Relaxed structures: K3Ag3Bi2

In K3Ag3Bi2, a fraction x of the Bi atoms was replaced by P. Every composition used one cell of 8 atoms with 2 of these sites, and the atoms and the lattice relaxed.

K3Ag3Bi2 (R-3m), relaxed in vdW-DF3-opt2 (Quantum ESPRESSO):
{"group": "R-3m", "cell": {"a": 6.147, "c": 22.833}, "sites": [["Ag", "9d", 0, 0.5, 0.5], ["Bi", "6c", 0, 0, 0.2627], ["K", "3a", 0, 0, 0], ["K", "6c", 0, 0, 0.4176]]}

K3Ag3Bi2 (R-3m), relaxed in r2SCAN+D3(BJ)-ATM+SOC (our DFT code):
{"group": "R-3m", "cell": {"a": 6.11, "c": 22.984}, "sites": [["Ag", "9d", 0, 0.5, 0.5], ["Bi", "6c", 0, 0, 0.2621], ["K", "3a", 0, 0, 0], ["K", "6c", 0, 0, 0.4161]]}

K3Ag3BiP (R3m), relaxed in PBEsol (our DFT code):
{"group": "R3m", "cell": {"a": 6.023, "c": 21.693}, "sites": [["Ag", "9b", 0.0045, 0.5022, 0.4931], ["Bi", "3a", 0, 0, 0.2583], ["K", "3a", 0, 0, 0.0063], ["K", "3a", 0, 0, 0.4158], ["K", "3a", 0, 0, 0.5938], ["P", "3a", 0, 0, 0.7464]]}

K3Ag3BiP (R3m), relaxed in vdW-DF3-opt2 (Quantum ESPRESSO):
{"group": "R3m", "cell": {"a": 6.045, "c": 21.716}, "sites": [["Ag", "9b", 0.0039, 0.5019, 0.4931], ["Bi", "3a", 0, 0, 0.2599], ["K", "3a", 0, 0, 0.0065], ["K", "3a", 0, 0, 0.4166], ["K", "3a", 0, 0, 0.593], ["P", "3a", 0, 0, 0.7447]]}

K3Ag3BiP (R3m), relaxed in r2SCAN+D3(BJ)-ATM+SOC (our DFT code):
{"group": "R3m", "cell": {"a": 6.006, "c": 21.876}, "sites": [["Ag", "9b", 0.1684, 0.3368, 0.8404], ["Bi", "3a", 0, 0, 0.7409], ["K", "3a", 0, 0, 0.4057], ["K", "3a", 0, 0, 0.585], ["K", "3a", 0, 0, 0.9929], ["P", "3a", 0, 0, 0.2545]]}

K3Ag3P2 (R-3m), relaxed in vdW-DF3-opt2 (Quantum ESPRESSO):
{"group": "R-3m", "cell": {"a": 5.907, "c": 20.547}, "sites": [["Ag", "9d", 0, 0.5, 0.5], ["K", "3a", 0, 0, 0], ["K", "6c", 0, 0, 0.4077], ["P", "6c", 0, 0, 0.2532]]}
